Relaxed structures: FeNi2S4

In FeNi2S4, one Ni atom in 8 was replaced by Mn or Ge. All runs used one cell of 28 atoms, in which the atoms and the lattice relaxed.

FeNi2S4 (I41/amd), relaxed in PBEsol:
{"group": "I4_1/amd", "origin": 2, "cell": {"a": 6.533, "c": 9.234}, "sites": [["Fe", "4b", 0, 0.25, 0.375], ["Ni", "8c", 0, 0, 0], ["S", "16h", 0, 0.0099, 0.7549]]}

Mn substituting for Ni in FeNi2S4 (I41/amd), 1 in 8, spin-polarized, relaxed in PBEsol:
{"group": "P2/m", "cell": {"a": 6.509, "b": 6.581, "c": 9.256, "beta": 90.74}, "sites": [["Fe", "2m", 0.245, 0, 0.3787], ["Fe", "2n", 0.2444, 0.5, 0.1274], ["Mn", "1d", 0.5, 0, 0], ["Ni", "1a", 0, 0, 0], ["Ni", "1f", 0, 0.5, 0.5], ["Ni", "1h", 0.5, 0.5, 0.5], ["Ni", "4o", 0.2549, 0.247, 0.7519], ["S", "2m", 0.0122, 0, 0.7553], ["S", "2m", 0.4978, 0, 0.7537], ["S", "2n", 0.0154, 0.5, 0.7444], ["S", "2n", 0.4928, 0.5, 0.7451], ["S", "4o", 0.2503, 0.2599, 0.5065], ["S", "4o", 0.2505, 0.2416, 0.9974]]}

Ge substituting for Ni in FeNi2S4 (I41/amd), 1 in 8, relaxed in PBEsol:
{"group": "P2/m", "cell": {"a": 6.599, "b": 6.57, "c": 9.313, "beta": 90.35}, "sites": [["Fe", "2m", 0.245, 0, 0.1232], ["Fe", "2n", 0.2526, 0.5, 0.3693], ["Ge", "1g", 0.5, 0, 0.5], ["Ni", "1b", 0, 0.5, 0], ["Ni", "1c", 0, 0, 0.5], ["Ni", "1e", 0.5, 0.5, 0], ["Ni", "4o", 0.2476, 0.2519, 0.7522], ["S", "2m", 0.0092, 0, 0.7479], ["S", "2m", 0.4836, 0, 0.7575], ["S", "2n", 0.0087, 0.5, 0.7581], ["S", "2n", 0.4896, 0.5, 0.7576], ["S", "4o", 0.2372, 0.2489, 0.5079], ["S", "4o", 0.2495, 0.2615, 0.9957]]}
